Relaxed structures: Hf2GaC

In Hf2GaC, every Ga atom was replaced by Al, Cd or In. Each began in the structure of Hf2GaC, and the atoms and the lattice relaxed within its symmetry.

Hf2GaC (R-3m), relaxed in SCAN+rVV10 (VASP):
{"group": "R-3m", "cell": {"a": 3.251, "c": 20.562}, "sites": [["C", "3b", 0, 0, 0.5], ["Ga", "3a", 0, 0, 0], ["Hf", "6c", 0, 0, 0.2271]]}

Hf2AlC (R-3m), relaxed in r2SCAN+rVV10 (our DFT code):
{"group": "R-3m", "cell": {"a": 3.255, "c": 21.463}, "sites": [["Al", "3a", 0, 0, 0], ["C", "3b", 0, 0, 0.5], ["Hf", "6c", 0, 0, 0.2249]]}

Hf2AlC (R-3m), relaxed in SCAN+rVV10 (VASP):
{"group": "R-3m", "cell": {"a": 3.24, "c": 21.396}, "sites": [["Al", "3a", 0, 0, 0], ["C", "3b", 0, 0, 0.5], ["Hf", "6c", 0, 0, 0.2245]]}

Hf2CdC (R-3m), relaxed in PBEsol (our DFT code):
{"group": "R-3m", "cell": {"a": 3.257, "c": 22.234}, "sites": [["C", "3b", 0, 0, 0.5], ["Cd", "3a", 0, 0, 0], ["Hf", "6c", 0, 0, 0.222]]}

Hf2CdC (R-3m), relaxed in r2SCAN+rVV10 (our DFT code):
{"group": "R-3m", "cell": {"a": 3.27, "c": 22.336}, "sites": [["C", "3b", 0, 0, 0.5], ["Cd", "3a", 0, 0, 0], ["Hf", "6c", 0, 0, 0.222]]}

Hf2CdC (R-3m), relaxed in SCAN+rVV10 (VASP):
{"group": "R-3m", "cell": {"a": 3.253, "c": 22.184}, "sites": [["C", "3b", 0, 0, 0.5], ["Cd", "3a", 0, 0, 0], ["Hf", "6c", 0, 0, 0.222]]}

Hf2CdC (R-3m), relaxed in HSE06 (our DFT code):
{"group": "R-3m", "cell": {"a": 3.284, "c": 22.619}, "sites": [["C", "3b", 0, 0, 0.5], ["Cd", "3a", 0, 0, 0], ["Hf", "6c", 0, 0, 0.2212]]}

Hf2InC (R-3m), relaxed in SCAN+rVV10 (VASP):
{"group": "R-3m", "cell": {"a": 3.285, "c": 21.956}, "sites": [["C", "3b", 0, 0, 0.5], ["Hf", "6c", 0, 0, 0.2218], ["In", "3a", 0, 0, 0]]}

Hf2AlC (R-3m), held on the lattice of Hf2GaC, relaxed in r2SCAN (our DFT code):
{"group": "R-3m", "cell": {"a": 3.279, "c": 20.779}, "sites": [["Al", "3a", 0, 0, 0], ["C", "3b", 0, 0, 0.5], ["Hf", "6c", 0, 0, 0.226]]}

Hf2AlC (R-3m), held on the lattice of Hf2GaC, relaxed in PBEsol (our DFT code):
{"group": "R-3m", "cell": {"a": 3.253, "c": 20.728}, "sites": [["Al", "3a", 0, 0, 0], ["C", "3b", 0, 0, 0.5], ["Hf", "6c", 0, 0, 0.2258]]}

Hf2AlC (R-3m), held on the lattice of Hf2GaC, relaxed in r2SCAN+rVV10 (our DFT code):
{"group": "R-3m", "cell": {"a": 3.27, "c": 20.708}, "sites": [["Al", "3a", 0, 0, 0], ["C", "3b", 0, 0, 0.5], ["Hf", "6c", 0, 0, 0.2261]]}

Hf2AlC (R-3m), held on the lattice of Hf2GaC, relaxed in SCAN+rVV10 (VASP):
{"group": "R-3m", "cell": {"a": 3.251, "c": 20.562}, "sites": [["Al", "3a", 0, 0, 0], ["C", "3b", 0, 0, 0.5], ["Hf", "6c", 0, 0, 0.2259]]}

Hf2AlC (R-3m), held on the lattice of Hf2GaC, relaxed in HSE06 (our DFT code):
{"group": "R-3m", "cell": {"a": 3.279, "c": 20.945}, "sites": [["Al", "3a", 0, 0, 0], ["C", "3b", 0, 0, 0.5], ["Hf", "6c", 0, 0, 0.2255]]}
